Crystal record: RbIrAsO6 (P312)

The starting structure is a calculated one from the Alexandria database (agm005093627).

VASP relaxed the cell in r2SCAN, with PBE PAW potentials (O, As, Rb_sv, Ir), a 520 eV cutoff, Gaussian smearing of 0.1 eV. That geometry also served for PBEsol+SOC (VASP). A copy was also relaxed with PBEsol (VASP).

Computing times, on virtual CPUs of a shared AMD EPYC server
Method | k-points | One run
r2SCAN (VASP) | 7×7×5 | not given
r2SCAN (GPAW) | 7×7×5 | 6.2 min on 8 CPUs
PBEsol (VASP) | 7×7×5 | not given
PBEsol+SOC (VASP) | 7×7×5 | not given
SCAN (VASP) | 7×7×5 | not given
OFR2 (VASP) | 7×7×5 | not given
HSE06 (VASP) | 4×4×3 | not given
One run is the wall time to compute the 9-atom cell from scratch, at fixed geometry with those k-points, plus any analysis of its bands, orbitals and charges, which differs between methods.

r2SCAN tends to overstate a metal's moments. r2SCAN often misses the gap of magnetic compounds like this one. The density of states is a broadened average over interpolated bands, and can be 20% or more from the value at the Fermi level itself. The spins were started parallel, and another order may lie lower.

The crystal is trigonal (P312). Its primitive cell in POSCAR format:
RbIrAsO6
1.0
5.0436 0 0
-2.5218 4.3679 0
0 0 6.3825
O As Rb Ir
6 1 1 1
Direct
0.3851 0.0138 0.6642
0.9862 0.3714 0.6642
0.6286 0.6149 0.6642
0.9862 0.6149 0.3358
0.6286 0.0138 0.3358
0.3851 0.3714 0.3358
0.6667 0.3333 0.5
0 0 0
0.3333 0.6667 0.5

At 0 K, the machine-learned potential MACE-MPA-0 finds no imaginary vibration in a supercell of 72 atoms.

Method | Formation energy (eV/atom) | Spin moment per atom (μB) | Volume per atom (Å³) | Density of states at E_F (states/eV per atom)
r2SCAN | −1.199 | 0.32 | 15.62 | 0.27
PBEsol | n/a | 0.12 | n/a | 0.52
PBEsol+SOC | n/a | 0.11 | n/a | n/a

It has no band gap in r2SCAN, and the states at the Fermi level are mainly O p and Ir d. The hybrid M06-SX in the program VASP has no result, as it failed a test of convergence.